Relaxed structures: Na2SeO4

A uniaxial stress strained Na2SeO4 along [010]. Positive strain is tensile. The atoms and the rest of the lattice relaxed, so that the only stress is the imposed one.

Na2SeO4 (Cmcm), relaxed in r2SCAN (VASP):
{"group": "Cmcm", "cell": {"a": 5.886, "b": 9.191, "c": 7.061}, "sites": [["Na", "4b", 0, 0.5, 0], ["Na", "4c", 0, 0.1851, 0.75], ["O", "8f", 0, 0.2523, 0.0607], ["O", "8g", 0.2274, 0.0408, 0.25], ["Se", "4c", 0, 0.1484, 0.25]]}

Na2SeO4 (Cmcm), -1.5% uniaxial strain along [010], relaxed in r2SCAN (VASP):
{"group": "Cmcm", "cell": {"a": 5.887, "b": 9.056, "c": 7.1}, "sites": [["Na", "4b", 0, 0.5, 0], ["Na", "4c", 0, 0.1896, 0.75], ["O", "8f", 0, 0.2518, 0.0612], ["O", "8g", 0.228, 0.0386, 0.25], ["Se", "4c", 0, 0.147, 0.25]]}

Na2SeO4 (Cmcm), -1.5% uniaxial strain along [010], relaxed in PBEsol (VASP):
{"group": "Cmcm", "cell": {"a": 5.938, "b": 9.168, "c": 7.131}, "sites": [["Na", "4b", 0, 0.5, 0], ["Na", "4c", 0, 0.1858, 0.75], ["O", "8f", 0, 0.2526, 0.0609], ["O", "8g", 0.2272, 0.04, 0.25], ["Se", "4c", 0, 0.1482, 0.25]]}

Na2SeO4 (Cmcm), -0.75% uniaxial strain along [010], relaxed in r2SCAN (VASP):
{"group": "Cmcm", "cell": {"a": 5.885, "b": 9.125, "c": 7.084}, "sites": [["Na", "4b", 0, 0.5, 0], ["Na", "4c", 0, 0.1888, 0.75], ["O", "8f", 0, 0.252, 0.0612], ["O", "8g", 0.2278, 0.0396, 0.25], ["Se", "4c", 0, 0.1475, 0.25]]}

Na2SeO4 (Cmcm), -0.75% uniaxial strain along [010], relaxed in PBEsol (VASP):
{"group": "Cmcm", "cell": {"a": 5.934, "b": 9.238, "c": 7.113}, "sites": [["Na", "4b", 0, 0.5, 0], ["Na", "4c", 0, 0.1838, 0.75], ["O", "8f", 0, 0.2527, 0.0607], ["O", "8g", 0.227, 0.041, 0.25], ["Se", "4c", 0, 0.1487, 0.25]]}

Na2SeO4 (Cmcm), +0.75% uniaxial strain along [010], relaxed in r2SCAN (VASP):
{"group": "Cmcm", "cell": {"a": 5.883, "b": 9.262, "c": 7.041}, "sites": [["Na", "4b", 0, 0.5, 0], ["Na", "4c", 0, 0.183, 0.75], ["O", "8f", 0, 0.2525, 0.0604], ["O", "8g", 0.2271, 0.0418, 0.25], ["Se", "4c", 0, 0.1489, 0.25]]}

Na2SeO4 (Cmcm), +0.75% uniaxial strain along [010], relaxed in PBEsol (VASP):
{"group": "Cmcm", "cell": {"a": 5.927, "b": 9.377, "c": 7.077}, "sites": [["Na", "4b", 0, 0.5, 0], ["Na", "4c", 0, 0.1799, 0.75], ["O", "8f", 0, 0.2527, 0.0602], ["O", "8g", 0.2266, 0.0427, 0.25], ["Se", "4c", 0, 0.1496, 0.25]]}

Na2SeO4 (Cmcm), +1.5% uniaxial strain along [010], relaxed in r2SCAN (VASP):
{"group": "Cmcm", "cell": {"a": 5.88, "b": 9.331, "c": 7.024}, "sites": [["Na", "4b", 0, 0.5, 0], ["Na", "4c", 0, 0.1807, 0.75], ["O", "8f", 0, 0.2525, 0.0602], ["O", "8g", 0.2269, 0.0427, 0.25], ["Se", "4c", 0, 0.1494, 0.25]]}

Na2SeO4 (Cmcm), +1.5% uniaxial strain along [010], relaxed in PBEsol (VASP):
{"group": "Cmcm", "cell": {"a": 5.923, "b": 9.447, "c": 7.061}, "sites": [["Na", "4b", 0, 0.5, 0], ["Na", "4c", 0, 0.1782, 0.75], ["O", "8f", 0, 0.2525, 0.06], ["O", "8g", 0.2265, 0.0435, 0.25], ["Se", "4c", 0, 0.1498, 0.25]]}

Na2SeO4 (Cmcm), +1.5% uniaxial strain along [010], other dimensions held, relaxed in r2SCAN (VASP):
{"group": "Cmcm", "cell": {"a": 5.886, "b": 9.331, "c": 7.059}, "sites": [["Na", "4b", 0, 0.5, 0], ["Na", "4c", 0, 0.1812, 0.75], ["O", "8f", 0, 0.2522, 0.0608], ["O", "8g", 0.2269, 0.0427, 0.25], ["Se", "4c", 0, 0.1493, 0.25]]}

Na2SeO4 (Cmcm), +1.5% uniaxial strain along [010], other dimensions held, relaxed in PBEsol (VASP):
{"group": "Cmcm", "cell": {"a": 5.93, "b": 9.447, "c": 7.095}, "sites": [["Na", "4b", 0, 0.5, 0], ["Na", "4c", 0, 0.1788, 0.75], ["O", "8f", 0, 0.2522, 0.0606], ["O", "8g", 0.2264, 0.0435, 0.25], ["Se", "4c", 0, 0.1497, 0.25]]}
